Relaxed structures: SrMgS2O8

Biaxial strain was applied to SrMgS2O8 in the (0001) plane. Positive strain is tensile. Indices refer to the conventional cell of the ordered crystal (R-3). The atoms and the rest of the lattice relaxed, so that the only stress is the imposed one.

SrMgS2O8 (R-3), relaxed in vdW-DF3-opt1 (Quantum ESPRESSO):
{"group": "R-3", "cell": {"a": 4.771, "c": 20.985}, "sites": [["Mg", "3b", 0, 0, 0.5], ["O", "6c", 0, 0, 0.3187], ["O", "18f", 0.0063, 0.2997, 0.226], ["S", "6c", 0, 0, 0.2476], ["Sr", "3a", 0, 0, 0]]}

SrMgS2O8 (R-3), relaxed in HISS (our DFT code):
{"group": "R-3", "cell": {"a": 4.783, "c": 21.399}, "sites": [["Mg", "3b", 0, 0, 0.5], ["O", "6c", 0, 0, 0.3146], ["O", "18f", 0.0141, 0.7168, 0.2251], ["S", "6c", 0, 0, 0.246], ["Sr", "3a", 0, 0, 0]]}

SrMgS2O8 (R-3), -1.5% biaxial strain in the (0001) plane, relaxed in HSE06 (our DFT code):
{"group": "R-3", "cell": {"a": 4.736, "c": 21.909}, "sites": [["Mg", "3b", 0, 0, 0.5], ["O", "6c", 0, 0, 0.313], ["O", "18f", 0.0113, 0.7107, 0.2249], ["S", "6c", 0, 0, 0.2453], ["Sr", "3a", 0, 0, 0]]}

SrMgS2O8 (R-3), -1.5% biaxial strain in the (0001) plane, relaxed in PBEsol (our DFT code):
{"group": "R-3", "cell": {"a": 4.715, "c": 21.562}, "sites": [["Mg", "3b", 0, 0, 0.5], ["O", "6c", 0, 0, 0.316], ["O", "18f", 0.0056, 0.7033, 0.2258], ["S", "6c", 0, 0, 0.2467], ["Sr", "3a", 0, 0, 0]]}

SrMgS2O8 (R-3), -1.5% biaxial strain in the (0001) plane, relaxed in r2SCAN (our DFT code):
{"group": "R-3", "cell": {"a": 4.722, "c": 21.563}, "sites": [["Mg", "3b", 0, 0, 0.5], ["O", "6c", 0, 0, 0.3152], ["O", "18f", 0.008, 0.7067, 0.2254], ["S", "6c", 0, 0, 0.2463], ["Sr", "3a", 0, 0, 0]]}

SrMgS2O8 (R-3), -1.5% biaxial strain in the (0001) plane, relaxed in vdW-DF3-opt1 (Quantum ESPRESSO):
{"group": "R-3", "cell": {"a": 4.7, "c": 21.297}, "sites": [["Mg", "3b", 0, 0, 0.5], ["O", "6c", 0, 0, 0.3173], ["O", "18f", 0.0034, 0.3024, 0.226], ["S", "6c", 0, 0, 0.2472], ["Sr", "3a", 0, 0, 0]]}

SrMgS2O8 (R-3), -1.5% biaxial strain in the (0001) plane, relaxed in HISS (our DFT code):
{"group": "R-3", "cell": {"a": 4.711, "c": 21.72}, "sites": [["Mg", "3b", 0, 0, 0.5], ["O", "6c", 0, 0, 0.3133], ["O", "18f", 0.0106, 0.7109, 0.2251], ["S", "6c", 0, 0, 0.2456], ["Sr", "3a", 0, 0, 0]]}

SrMgS2O8 (R-3), +1.5% biaxial strain in the (0001) plane, relaxed in HSE06 (our DFT code):
{"group": "R-3", "cell": {"a": 4.88, "c": 21.292}, "sites": [["Mg", "3b", 0, 0, 0.5], ["O", "6c", 0, 0, 0.3156], ["O", "18f", 0.0186, 0.7226, 0.225], ["S", "6c", 0, 0, 0.2461], ["Sr", "3a", 0, 0, 0]]}

SrMgS2O8 (R-3), +1.5% biaxial strain in the (0001) plane, relaxed in PBEsol (our DFT code):
{"group": "R-3", "cell": {"a": 4.858, "c": 20.951}, "sites": [["Mg", "3b", 0, 0, 0.5], ["O", "6c", 0, 0, 0.3186], ["O", "18f", 0.0121, 0.7148, 0.2258], ["S", "6c", 0, 0, 0.2475], ["Sr", "3a", 0, 0, 0]]}

SrMgS2O8 (R-3), +1.5% biaxial strain in the (0001) plane, relaxed in r2SCAN (our DFT code):
{"group": "R-3", "cell": {"a": 4.866, "c": 20.96}, "sites": [["Mg", "3b", 0, 0, 0.5], ["O", "6c", 0, 0, 0.3178], ["O", "18f", 0.0148, 0.2965, 0.2254], ["S", "6c", 0, 0, 0.247], ["Sr", "3a", 0, 0, 0]]}

SrMgS2O8 (R-3), +1.5% biaxial strain in the (0001) plane, relaxed in vdW-DF3-opt1 (Quantum ESPRESSO):
{"group": "R-3", "cell": {"a": 4.843, "c": 20.699}, "sites": [["Mg", "3b", 0, 0, 0.5], ["O", "6c", 0, 0, 0.3199], ["O", "18f", 0.0094, 0.2972, 0.2259], ["S", "6c", 0, 0, 0.2479], ["Sr", "3a", 0, 0, 0]]}

SrMgS2O8 (R-3), +1.5% biaxial strain in the (0001) plane, relaxed in HISS (our DFT code):
{"group": "R-3", "cell": {"a": 4.855, "c": 21.103}, "sites": [["Mg", "3b", 0, 0, 0.5], ["O", "6c", 0, 0, 0.3158], ["O", "18f", 0.0177, 0.7227, 0.2251], ["S", "6c", 0, 0, 0.2463], ["Sr", "3a", 0, 0, 0]]}

SrMgS2O8 (R-3), +3% biaxial strain in the (0001) plane, relaxed in HSE06 (our DFT code):
{"group": "R-3", "cell": {"a": 4.952, "c": 21.019}, "sites": [["Mg", "3b", 0, 0, 0.5], ["O", "6c", 0, 0, 0.3167], ["O", "18f", 0.0224, 0.7286, 0.2249], ["S", "6c", 0, 0, 0.2464], ["Sr", "3a", 0, 0, 0]]}

SrMgS2O8 (R-3), +3% biaxial strain in the (0001) plane, relaxed in PBEsol (our DFT code):
{"group": "R-3", "cell": {"a": 4.93, "c": 20.68}, "sites": [["Mg", "3b", 0, 0, 0.5], ["O", "6c", 0, 0, 0.3197], ["O", "18f", 0.0156, 0.295, 0.2256], ["S", "6c", 0, 0, 0.2477], ["Sr", "3a", 0, 0, 0]]}

SrMgS2O8 (R-3), +3% biaxial strain in the (0001) plane, relaxed in r2SCAN (our DFT code):
{"group": "R-3", "cell": {"a": 4.938, "c": 20.693}, "sites": [["Mg", "3b", 0, 0, 0.5], ["O", "6c", 0, 0, 0.3189], ["O", "18f", 0.0184, 0.7241, 0.2253], ["S", "6c", 0, 0, 0.2473], ["Sr", "3a", 0, 0, 0]]}

SrMgS2O8 (R-3), +3% biaxial strain in the (0001) plane, relaxed in vdW-DF3-opt1 (Quantum ESPRESSO):
{"group": "R-3", "cell": {"a": 4.914, "c": 20.427}, "sites": [["Mg", "3b", 0, 0, 0.5], ["O", "6c", 0, 0, 0.321], ["O", "18f", 0.0126, 0.7178, 0.2258], ["S", "6c", 0, 0, 0.2481], ["Sr", "3a", 0, 0, 0]]}

SrMgS2O8 (R-3), +3% biaxial strain in the (0001) plane, relaxed in HISS (our DFT code):
{"group": "R-3", "cell": {"a": 4.926, "c": 20.833}, "sites": [["Mg", "3b", 0, 0, 0.5], ["O", "6c", 0, 0, 0.3169], ["O", "18f", 0.0215, 0.7287, 0.225], ["S", "6c", 0, 0, 0.2466], ["Sr", "3a", 0, 0, 0]]}

SrMgS2O8 (R-3), +3% biaxial strain in the (0001) plane, other dimensions held, relaxed in HSE06 (our DFT code):
{"group": "R-3", "cell": {"a": 4.952, "c": 21.586}, "sites": [["Mg", "3b", 0, 0, 0.5], ["O", "6c", 0, 0, 0.3139], ["O", "18f", 0.0252, 0.7301, 0.2245], ["S", "6c", 0, 0, 0.2453], ["Sr", "3a", 0, 0, 0]]}

SrMgS2O8 (R-3), +3% biaxial strain in the (0001) plane, other dimensions held, relaxed in PBEsol (our DFT code):
{"group": "R-3", "cell": {"a": 4.93, "c": 21.242}, "sites": [["Mg", "3b", 0, 0, 0.5], ["O", "6c", 0, 0, 0.317], ["O", "18f", 0.0185, 0.2964, 0.2253], ["S", "6c", 0, 0, 0.2467], ["Sr", "3a", 0, 0, 0]]}

SrMgS2O8 (R-3), +3% biaxial strain in the (0001) plane, other dimensions held, relaxed in r2SCAN (our DFT code):
{"group": "R-3", "cell": {"a": 4.938, "c": 21.247}, "sites": [["Mg", "3b", 0, 0, 0.5], ["O", "6c", 0, 0, 0.3162], ["O", "18f", 0.021, 0.7255, 0.225], ["S", "6c", 0, 0, 0.2463], ["Sr", "3a", 0, 0, 0]]}

SrMgS2O8 (R-3), +3% biaxial strain in the (0001) plane, other dimensions held, relaxed in vdW-DF3-opt1 (Quantum ESPRESSO):
{"group": "R-3", "cell": {"a": 4.914, "c": 20.985}, "sites": [["Mg", "3b", 0, 0, 0.5], ["O", "6c", 0, 0, 0.3184], ["O", "18f", 0.0152, 0.7191, 0.2255], ["S", "6c", 0, 0, 0.2472], ["Sr", "3a", 0, 0, 0]]}

SrMgS2O8 (R-3), +3% biaxial strain in the (0001) plane, other dimensions held, relaxed in HISS (our DFT code):
{"group": "R-3", "cell": {"a": 4.926, "c": 21.398}, "sites": [["Mg", "3b", 0, 0, 0.5], ["O", "6c", 0, 0, 0.3142], ["O", "18f", 0.0244, 0.7303, 0.2246], ["S", "6c", 0, 0, 0.2455], ["Sr", "3a", 0, 0, 0]]}
